Relaxed structures: Al6GaP3As4

In Al6GaP3As4, every P atom was replaced by N or Sb. Each began in the structure of Al6GaP3As4, and the atoms and the lattice relaxed within its symmetry.

Al6GaP3As4 (R3m), relaxed in rVV10 (our DFT code):
{"group": "R3m", "cell": {"a": 3.996, "c": 68.553}, "sites": [["Al", "3a", 0, 0, 0.0354], ["Al", "3a", 0, 0, 0.179], ["Al", "3a", 0, 0, 0.4664], ["Al", "3a", 0, 0, 0.6071], ["Al", "3a", 0, 0, 0.7509], ["Al", "3a", 0, 0, 0.8916], ["As", "3a", 0, 0, 0.4301], ["As", "3a", 0, 0, 0.5708], ["As", "3a", 0, 0, 0.7146], ["As", "3a", 0, 0, 0.9992], ["Ga", "3a", 0, 0, 0.3196], ["P", "3a", 0, 0, 0.144], ["P", "3a", 0, 0, 0.2846], ["P", "3a", 0, 0, 0.8567]]}

Al6GaP3As4 (R3m), relaxed in GAM (VASP):
{"group": "R3m", "cell": {"a": 3.987, "c": 68.452}, "sites": [["Al", "3a", 0, 0, 0.0355], ["Al", "3a", 0, 0, 0.1789], ["Al", "3a", 0, 0, 0.4669], ["Al", "3a", 0, 0, 0.607], ["Al", "3a", 0, 0, 0.7512], ["Al", "3a", 0, 0, 0.8911], ["As", "3a", 0, 0, 0.4305], ["As", "3a", 0, 0, 0.5706], ["As", "3a", 0, 0, 0.7148], ["As", "3a", 0, 0, 0.9991], ["Ga", "3a", 0, 0, 0.3193], ["P", "3a", 0, 0, 0.1443], ["P", "3a", 0, 0, 0.2843], ["P", "3a", 0, 0, 0.8565]]}

Al6GaP3As4 (R3m), relaxed in r2SCAN+SOC (our DFT code):
{"group": "R3m", "cell": {"a": 3.952, "c": 67.777}, "sites": [["Al", "3a", 0, 0, 0.0353], ["Al", "3a", 0, 0, 0.1789], ["Al", "3a", 0, 0, 0.4661], ["Al", "3a", 0, 0, 0.6073], ["Al", "3a", 0, 0, 0.7507], ["Al", "3a", 0, 0, 0.8918], ["As", "3a", 0, 0, 0.4299], ["As", "3a", 0, 0, 0.571], ["As", "3a", 0, 0, 0.7145], ["As", "3a", 0, 0, 0.9991], ["Ga", "3a", 0, 0, 0.3199], ["P", "3a", 0, 0, 0.1439], ["P", "3a", 0, 0, 0.2849], ["P", "3a", 0, 0, 0.8568]]}

Al6GaN3As4 (R3m), relaxed in r2SCAN (our DFT code):
{"group": "R3m", "cell": {"a": 3.615, "c": 63.28}, "sites": [["Al", "3a", 0, 0, 0.0333], ["Al", "3a", 0, 0, 0.1802], ["Al", "3a", 0, 0, 0.4759], ["Al", "3a", 0, 0, 0.6063], ["Al", "3a", 0, 0, 0.7547], ["Al", "3a", 0, 0, 0.8848], ["As", "3a", 0, 0, 0.4376], ["As", "3a", 0, 0, 0.5681], ["As", "3a", 0, 0, 0.7163], ["As", "3a", 0, 0, 0.9949], ["Ga", "3a", 0, 0, 0.3116], ["N", "3a", 0, 0, 0.1506], ["N", "3a", 0, 0, 0.2807], ["N", "3a", 0, 0, 0.8549]]}

Al6GaN3As4 (R3m), relaxed in PBEsol (VASP):
{"group": "R3m", "cell": {"a": 3.597, "c": 63.763}, "sites": [["Al", "3a", 0, 0, 0.033], ["Al", "3a", 0, 0, 0.1803], ["Al", "3a", 0, 0, 0.4765], ["Al", "3a", 0, 0, 0.6066], ["Al", "3a", 0, 0, 0.7547], ["Al", "3a", 0, 0, 0.8842], ["As", "3a", 0, 0, 0.4381], ["As", "3a", 0, 0, 0.5683], ["As", "3a", 0, 0, 0.7165], ["As", "3a", 0, 0, 0.9949], ["Ga", "3a", 0, 0, 0.3112], ["N", "3a", 0, 0, 0.1507], ["N", "3a", 0, 0, 0.2805], ["N", "3a", 0, 0, 0.8546]]}

Al6GaN3As4 (R3m), relaxed in rVV10 (our DFT code):
{"group": "R3m", "cell": {"a": 3.662, "c": 64.274}, "sites": [["Al", "3a", 0, 0, 0.0336], ["Al", "3a", 0, 0, 0.18], ["Al", "3a", 0, 0, 0.476], ["Al", "3a", 0, 0, 0.6062], ["Al", "3a", 0, 0, 0.7549], ["Al", "3a", 0, 0, 0.8844], ["As", "3a", 0, 0, 0.4377], ["As", "3a", 0, 0, 0.568], ["As", "3a", 0, 0, 0.7165], ["As", "3a", 0, 0, 0.9953], ["Ga", "3a", 0, 0, 0.3115], ["N", "3a", 0, 0, 0.1506], ["N", "3a", 0, 0, 0.2806], ["N", "3a", 0, 0, 0.8548]]}

Al6GaN3As4 (R3m), relaxed in GAM (VASP):
{"group": "R3m", "cell": {"a": 3.676, "c": 64.187}, "sites": [["Al", "3a", 0, 0, 0.0339], ["Al", "3a", 0, 0, 0.1798], ["Al", "3a", 0, 0, 0.4756], ["Al", "3a", 0, 0, 0.606], ["Al", "3a", 0, 0, 0.7549], ["Al", "3a", 0, 0, 0.8844], ["As", "3a", 0, 0, 0.4374], ["As", "3a", 0, 0, 0.5678], ["As", "3a", 0, 0, 0.7165], ["As", "3a", 0, 0, 0.9955], ["Ga", "3a", 0, 0, 0.312], ["N", "3a", 0, 0, 0.1505], ["N", "3a", 0, 0, 0.2808], ["N", "3a", 0, 0, 0.8549]]}

Al6GaN3As4 (R3m), relaxed in r2SCAN+SOC (our DFT code):
{"group": "R3m", "cell": {"a": 3.614, "c": 63.29}, "sites": [["Al", "3a", 0, 0, 0.1153], ["Al", "3a", 0, 0, 0.2453], ["Al", "3a", 0, 0, 0.3936], ["Al", "3a", 0, 0, 0.5241], ["Al", "3a", 0, 0, 0.8198], ["Al", "3a", 0, 0, 0.9667], ["As", "3a", 0, 0, 0.0051], ["As", "3a", 0, 0, 0.2837], ["As", "3a", 0, 0, 0.4318], ["As", "3a", 0, 0, 0.5624], ["Ga", "3a", 0, 0, 0.6884], ["N", "3a", 0, 0, 0.1451], ["N", "3a", 0, 0, 0.7193], ["N", "3a", 0, 0, 0.8494]]}

Al6GaSb3As4 (R3m), relaxed in PBEsol (VASP):
{"group": "R3m", "cell": {"a": 4.165, "c": 71.493}, "sites": [["Al", "3a", 0, 0, 0.1044], ["Al", "3a", 0, 0, 0.2519], ["Al", "3a", 0, 0, 0.3928], ["Al", "3a", 0, 0, 0.5403], ["Al", "3a", 0, 0, 0.8224], ["Al", "3a", 0, 0, 0.9635], ["As", "3a", 0, 0, 0.2864], ["As", "3a", 0, 0, 0.4273], ["As", "3a", 0, 0, 0.5747], ["As", "3a", 0, 0, 0.998], ["Ga", "3a", 0, 0, 0.6752], ["Sb", "3a", 0, 0, 0.1416], ["Sb", "3a", 0, 0, 0.7121], ["Sb", "3a", 0, 0, 0.8595]]}

Al6GaSb3As4 (R3m), relaxed in rVV10 (our DFT code):
{"group": "R3m", "cell": {"a": 4.226, "c": 72.455}, "sites": [["Al", "3a", 0, 0, 0.0366], ["Al", "3a", 0, 0, 0.1776], ["Al", "3a", 0, 0, 0.4599], ["Al", "3a", 0, 0, 0.6071], ["Al", "3a", 0, 0, 0.7482], ["Al", "3a", 0, 0, 0.8954], ["As", "3a", 0, 0, 0.0022], ["As", "3a", 0, 0, 0.4255], ["As", "3a", 0, 0, 0.5726], ["As", "3a", 0, 0, 0.7138], ["Ga", "3a", 0, 0, 0.3247], ["Sb", "3a", 0, 0, 0.1405], ["Sb", "3a", 0, 0, 0.2875], ["Sb", "3a", 0, 0, 0.8582]]}

Al6GaSb3As4 (R3m), relaxed in GAM (VASP):
{"group": "R3m", "cell": {"a": 4.245, "c": 72.793}, "sites": [["Al", "3a", 0, 0, 0.0367], ["Al", "3a", 0, 0, 0.1777], ["Al", "3a", 0, 0, 0.4602], ["Al", "3a", 0, 0, 0.6069], ["Al", "3a", 0, 0, 0.7484], ["Al", "3a", 0, 0, 0.8952], ["As", "3a", 0, 0, 0.0024], ["As", "3a", 0, 0, 0.4258], ["As", "3a", 0, 0, 0.5725], ["As", "3a", 0, 0, 0.714], ["Ga", "3a", 0, 0, 0.3246], ["Sb", "3a", 0, 0, 0.1406], ["Sb", "3a", 0, 0, 0.2872], ["Sb", "3a", 0, 0, 0.858]]}

Al6GaSb3As4 (R3m), relaxed in r2SCAN+SOC (our DFT code):
{"group": "R3m", "cell": {"a": 4.166, "c": 71.525}, "sites": [["Al", "3a", 0, 0, 0.0365], ["Al", "3a", 0, 0, 0.1776], ["Al", "3a", 0, 0, 0.4598], ["Al", "3a", 0, 0, 0.6072], ["Al", "3a", 0, 0, 0.7482], ["Al", "3a", 0, 0, 0.8955], ["As", "3a", 0, 0, 0.0021], ["As", "3a", 0, 0, 0.4254], ["As", "3a", 0, 0, 0.5727], ["As", "3a", 0, 0, 0.7137], ["Ga", "3a", 0, 0, 0.3247], ["Sb", "3a", 0, 0, 0.1405], ["Sb", "3a", 0, 0, 0.2877], ["Sb", "3a", 0, 0, 0.8583]]}
